MoIr5 (C2/m)

The starting structure is a calculated one from the Alexandria database (agm005546359).

How was it computed?
Structure relaxed by r2SCAN in our DFT code. Also run on that structure: the hybrid HSE06 (our DFT code) and the hybrid HSE12+SOC (our DFT code). Relaxed separately: PBEsol (our DFT code).

Computing times, on virtual CPUs of a shared AMD EPYC server
Method | k-points | One run
r2SCAN (our DFT code) | 11×11×7 | 1.9 min on 1 CPU
r2SCAN (VASP) | 11×11×7 | not given
PBEsol (our DFT code) | 11×11×7 | 60 s on 1 CPU
r2SCAN+D3(BJ)-ATM (our DFT code) | 11×11×7 | 57 s on 1 CPU
HSE06 (our DFT code) | 10×10×7 | 92 s on 8 CPUs
HSE12+SOC (our DFT code) | 10×10×7 | 4.5 min on 16 CPUs
One run is the wall time to compute the 6-atom cell from scratch, at fixed geometry with those k-points, plus any analysis of its bands, orbitals and charges, which differs between methods.

HSE06 tends to make a metal's bands too wide and its moments too large, so a GGA is often nearer to measurement. HSE12+SOC tends to make a metal's bands too wide and its moments too large, so a GGA is often nearer to measurement. HSE12 is a refit of the screened hybrid HSE06, with more exact exchange. The density of states is a broadened average over interpolated bands, and can be 20% or more from the value at the Fermi level itself.

Where are the atoms?
The crystal is monoclinic, C2/m (No. 12), with a = 8.651 Å, b = 3.853 Å, c = 5.454 Å, β = 108.5°. Its sites are Mo 2a (0, 0, 0); Ir 2c (0, 0, 1/2), 4i (0.333, 0, 0.166), 4i (0.661, 0, 0.326).

What is known of its stability?
At 0 K, PBEsol finds no imaginary vibration at the zone centre.

What does the calculation predict?
Property | Method and value
Formation energy (eV/atom) | r2SCAN gives −0.196, PBEsol gives −0.191
Volume per atom (Å³) | r2SCAN gives 14.36, PBEsol gives 14.19
Bulk modulus (GPa) | PBEsol gives 372
Density of states at E_F (states/eV per atom) | r2SCAN gives 0.68, HSE06 gives 0.55, PBEsol gives 0.72, HSE12+SOC gives 0.48
Shear modulus (GPa) | PBEsol gives 234
Debye temperature from elasticity (K) | PBEsol gives 459
Highest phonon at Γ (cm⁻¹) | PBEsol gives 201

It has no band gap in r2SCAN, and the states at the Fermi level are mainly Ir d. It has none in HSE06 or HSE12+SOC either. The machine-learned potential PET-MAD-S 1.6 disagrees on the bulk modulus, giving 273 GPa.

What has been measured?
A sample of this composition has been made, with a cell that fits Fm-3m (quoted by Michalik et al., 1963).